RhAuIn4 (P4/mmm)

The starting structure is a calculated one from the Alexandria database (agm005837093).

Structure relaxed by r2SCAN in our DFT code. Relaxed separately: PBEsol (our DFT code) and the machine-learned potential SevenNet-0.

Computing times, on virtual CPUs of a shared AMD EPYC server
Method | k-points | One run
r2SCAN (our DFT code) | 8×8×6 | 51 s on 1 CPU
r2SCAN (VASP) | 8×8×6 | not given
PBEsol (our DFT code) | 8×8×6 | 28 s on 1 CPU
r2SCAN+SOC (our DFT code) | 8×8×6 | 60 s on 2 CPUs
HSE06 (our DFT code) | 8×8×6 | 43 s on 8 CPUs
HSEsol (our DFT code) | 8×8×6 | 39 s on 8 CPUs
SevenNet-0 | n/a | under 1 s on 1 CPU
PBEsol+DMFT (w2dynamics) | 8×8×6 | not given
One run is the wall time to compute the 6-atom cell from scratch, at fixed geometry with those k-points, plus any analysis of its bands, orbitals and charges, which differs between methods. DMFT's k-points and times are for primitive cells, which can have fewer atoms, and one run covers its bands and all the iterations of its loop.

The density of states is a broadened average over interpolated bands, and can be 20% or more from the value at the Fermi level itself.

The crystal is tetragonal (P4/mmm). Its primitive cell in JSON:
{"lattice_angstrom": [[4.5199, 0.0, 0.0], [0.0, 4.5199, 0.0], [0.0, 0.0, 6.5402]], "species": ["Rh", "In", "In", "In", "In", "Au"], "fractional": [[0.0, 0.0, 0.0], [0.0, 0.5, 0.2361], [0.0, 0.5, 0.7639], [0.5, 0.0, 0.2361], [0.5, 0.0, 0.7639], [0.5, 0.5, 0.5]]}

Property | r2SCAN | PBEsol | SevenNet-0
Formation energy (eV/atom) | −0.373 | −0.286 | −0.315
Volume per atom (Å³) | 22.27 | 21.90 | 23.38
Bulk modulus (GPa) | n/a | 92 | 70
Density of states at E_F (states/eV per atom) | 0.43 | 0.45 | n/a
Highest phonon at Γ (cm⁻¹) | n/a | 181 | 163

It has no band gap in r2SCAN, and the states at the Fermi level are mainly In p and Rh d. It has none in HSE06 or HSEsol either. Dynamical mean-field theory (PBEsol+DMFT in w2dynamics; U = 4.5 eV and J = 0.67 eV on Rh d) describes the paramagnet at 600 K. Such results depend on U and J. The paramagnet is a Fermi liquid. It has a mass enhancement of 1.0 and no large unscreened d moment.

At 0 K, PBEsol finds no imaginary vibration at the zone centre.